Relaxed structures: Ca4AuAg2In

In Ca4AuAg2In, one Au atom in 4 was replaced by Ga, Cd or Pt. All runs used one cell of 32 atoms, in which the atoms and the lattice relaxed.

Ca4AuAg2In (R-3m), relaxed in r2SCAN:
{"group": "R-3m", "cell": {"a": 5.239, "c": 25.57}, "sites": [["Ag", "6c", 0, 0, 0.244], ["Au", "3a", 0, 0, 0], ["Ca", "6c", 0, 0, 0.12], ["Ca", "6c", 0, 0, 0.3712], ["In", "3b", 0, 0, 0.5]]}

Ca4AuAg2In (R-3m), relaxed in PBEsol:
{"group": "R-3m", "cell": {"a": 5.181, "c": 25.269}, "sites": [["Ag", "6c", 0, 0, 0.2439], ["Au", "3a", 0, 0, 0], ["Ca", "6c", 0, 0, 0.1199], ["Ca", "6c", 0, 0, 0.3711], ["In", "3b", 0, 0, 0.5]]}

Ga substituting for Au in Ca4AuAg2In (R-3m), 1 in 4, relaxed in r2SCAN:
{"group": "R-3m", "cell": {"a": 10.493, "c": 25.614}, "sites": [["Ag", "6c", 0, 0, 0.2444], ["Ag", "18h", 0.0039, 0.5019, 0.7552], ["Au", "9e", 0, 0.5, 0], ["Ca", "6c", 0, 0, 0.1216], ["Ca", "6c", 0, 0, 0.3713], ["Ca", "18h", 0.0001, 0.5001, 0.1203], ["Ca", "18h", 0.0008, 0.5004, 0.3715], ["Ga", "3a", 0, 0, 0], ["In", "3b", 0, 0, 0.5], ["In", "9d", 0, 0.5, 0.5]]}

Ga substituting for Au in Ca4AuAg2In (R-3m), 1 in 4, relaxed in PBEsol:
{"group": "R-3m", "cell": {"a": 10.373, "c": 25.32}, "sites": [["Ag", "6c", 0, 0, 0.2442], ["Ag", "18h", 0.0045, 0.5022, 0.7552], ["Au", "9e", 0, 0.5, 0], ["Ca", "6c", 0, 0, 0.1217], ["Ca", "6c", 0, 0, 0.3713], ["Ca", "18h", 0.0004, 0.5002, 0.1202], ["Ca", "18h", 0.0017, 0.5009, 0.3714], ["Ga", "3a", 0, 0, 0], ["In", "3b", 0, 0, 0.5], ["In", "9d", 0, 0.5, 0.5]]}

Cd substituting for Au in Ca4AuAg2In (R-3m), 1 in 4, relaxed in r2SCAN:
{"group": "R-3m", "cell": {"a": 10.511, "c": 25.725}, "sites": [["Ag", "6c", 0, 0, 0.2449], ["Ag", "18h", 0.0076, 0.5038, 0.7541], ["Au", "9e", 0, 0.5, 0], ["Ca", "6c", 0, 0, 0.1241], ["Ca", "6c", 0, 0, 0.3725], ["Ca", "18h", 0.0019, 0.501, 0.1206], ["Ca", "18h", 0.0086, 0.5043, 0.3722], ["Cd", "3a", 0, 0, 0], ["In", "3b", 0, 0, 0.5], ["In", "9d", 0, 0.5, 0.5]]}

Cd substituting for Au in Ca4AuAg2In (R-3m), 1 in 4, relaxed in PBEsol:
{"group": "R-3m", "cell": {"a": 10.392, "c": 25.412}, "sites": [["Ag", "6c", 0, 0, 0.2447], ["Ag", "18h", 0.007, 0.5035, 0.7544], ["Au", "9e", 0, 0.5, 0], ["Ca", "6c", 0, 0, 0.124], ["Ca", "6c", 0, 0, 0.3723], ["Ca", "18h", 0.0018, 0.5009, 0.1205], ["Ca", "18h", 0.0085, 0.5043, 0.372], ["Cd", "3a", 0, 0, 0], ["In", "3b", 0, 0, 0.5], ["In", "9d", 0, 0.5, 0.5]]}

Pt substituting for Au in Ca4AuAg2In (R-3m), 1 in 4, relaxed in r2SCAN:
{"group": "R-3m", "cell": {"a": 10.459, "c": 25.464}, "sites": [["Ag", "6c", 0, 0, 0.2434], ["Ag", "18h", 0.0026, 0.5013, 0.2434], ["Au", "9e", 0, 0.5, 0], ["Ca", "6c", 0, 0, 0.117], ["Ca", "6c", 0, 0, 0.3702], ["Ca", "18h", 0.0012, 0.5006, 0.8803], ["Ca", "18h", 0.0073, 0.5037, 0.6295], ["In", "3b", 0, 0, 0.5], ["In", "9d", 0, 0.5, 0.5], ["Pt", "3a", 0, 0, 0]]}

Pt substituting for Au in Ca4AuAg2In (R-3m), 1 in 4, relaxed in PBEsol:
{"group": "R-3m", "cell": {"a": 10.343, "c": 25.167}, "sites": [["Ag", "6c", 0, 0, 0.2433], ["Ag", "18h", 0.0024, 0.5012, 0.2433], ["Au", "9e", 0, 0.5, 0], ["Ca", "6c", 0, 0, 0.117], ["Ca", "6c", 0, 0, 0.37], ["Ca", "18h", 0.0011, 0.5006, 0.8804], ["Ca", "18h", 0.0069, 0.5035, 0.6296], ["In", "3b", 0, 0, 0.5], ["In", "9d", 0, 0.5, 0.5], ["Pt", "3a", 0, 0, 0]]}
